Relaxed structures: Sc5Ta5Ge6

The amount of Bi in Sc5Ta5Ge6 was varied, by putting it in place of one Ge atom (site 3 of 6) in cells of 32 and 16 atoms. In each cell the atoms and the lattice relaxed.

Bi substituting for Ge (site 3 of 6) in Sc5Ta5Ge6 (Pm), 8.33% Bi, relaxed in r2SCAN:
32
Lattice="3.9432 0 -6.809 -7.8255 -5.5011 0.035 -7.8255 5.5011 0.035" pbc="T T T"
Ta -1.881 -2.975 -6.723
Ge -6.912 -2.799 -6.727
Sc -5.784 0 -6.722
Ge -0.909 0 -6.749
Ge -6.912 2.799 -6.727
Ta -1.881 2.975 -6.723
Ta -10.527 0 -5.148
Ta -2.997 0 -5.078
Ta -4.883 -2.492 -5.037
Ta -4.883 2.492 -5.037
Ta -0.063 -1.397 -4.573
Ta -0.063 1.397 -4.573
Ta -7.818 -1.377 -4.521
Ta -7.818 1.377 -4.521
Ge -2.383 -2.74 -4.146
Bi -13.182 0 -4.119
Ge -5.489 0 -4.07
Ge -2.383 2.74 -4.146
Ge -9.336 0 -2.653
Ge -1.529 0 -2.72
Ge -6.31 -2.778 -2.619
Ge -6.31 2.778 -2.619
Sc -3.955 -1.376 -2.269
Sc -3.955 1.376 -2.269
Sc -11.666 -1.426 -2.166
Sc -11.666 1.426 -2.166
Sc -6.881 0 -1.654
Sc -8.768 -2.763 -1.643
Sc -8.768 2.763 -1.643
Sc -14.684 0 -1.544
Sc -2.019 0 -0.081
Ge -12.476 0 0.015

Bi substituting for Ge (site 3 of 6) in Sc5Ta5Ge6 (Pm), 8.33% Bi, relaxed in PBE:
32
Lattice="3.9619 0 -6.8429 -7.8626 -5.5232 0.0352 -7.8626 5.5232 0.0352" pbc="T T T"
Ta -1.902 -2.988 -6.755
Ge -6.953 -2.811 -6.76
Sc -5.804 0 -6.755
Ge -0.909 0 -6.786
Ge -6.953 2.811 -6.76
Ta -1.902 2.988 -6.755
Ta -10.583 0 -5.184
Ta -4.898 -2.499 -5.071
Ta -3.016 0 -5.111
Ta -4.898 2.499 -5.071
Ta -0.063 -1.402 -4.595
Ta -0.063 1.402 -4.595
Ta -7.855 -1.382 -4.543
Ta -7.855 1.382 -4.543
Ge -2.391 -2.751 -4.158
Ge -2.391 2.751 -4.158
Bi -13.248 0 -4.136
Ge -5.518 0 -4.086
Ge -9.385 0 -2.675
Ge -1.538 0 -2.742
Ge -6.335 -2.788 -2.637
Ge -6.335 2.788 -2.637
Sc -3.97 -1.379 -2.278
Sc -3.97 1.379 -2.278
Sc -11.721 -1.429 -2.175
Sc -11.721 1.429 -2.175
Sc -6.918 0 -1.656
Sc -8.805 -2.771 -1.643
Sc -8.805 2.771 -1.643
Sc -14.758 0 -1.543
Sc -2.023 0 -0.085
Ge -12.53 0 0.014

Bi substituting for Ge (site 3 of 6) in Sc5Ta5Ge6 (Pm), 16.7% Bi, relaxed in r2SCAN:
16
Lattice="0 5.4883 0 -7.9104 0 -0.0037 3.9582 0 6.8364" pbc="T T T"
Ta -5.841 2.744 0.033
Ge -3.048 2.744 0.042
Ta -6.764 0 1.686
Ta -0.975 2.744 1.689
Ta -4.057 1.384 2.231
Ta -4.057 4.104 2.231
Ge 1.516 2.744 2.643
Bi -1.543 0 2.684
Ge -5.496 0 4.134
Ge -2.441 2.744 4.163
Sc 0.034 1.415 4.593
Sc 0.034 4.074 4.593
Sc -4.933 2.744 5.11
Sc -3.027 0 5.235
Ge -0.853 0 6.813
Sc 1.924 0 6.775

Bi substituting for Ge (site 3 of 6) in Sc5Ta5Ge6 (Pm), 16.7% Bi, relaxed in PBE:
16
Lattice="0 5.5097 0 -7.9547 0 -0.0126 3.9881 0 6.8694" pbc="T T T"
Ta -5.887 2.755 0.028
Ge -3.074 2.755 0.04
Ta -6.803 0 1.685
Ta -0.956 2.755 1.669
Ta -4.077 1.39 2.237
Ta -4.077 4.12 2.237
Bi -1.553 0 2.698
Ge 1.532 2.755 2.664
Ge -5.524 0 4.139
Ge -2.444 2.755 4.169
Sc 0.04 1.416 4.614
Sc 0.04 4.093 4.614
Sc -4.949 2.755 5.134
Sc -3.048 0 5.269
Ge -0.848 0 6.839
Sc 1.941 0 6.804
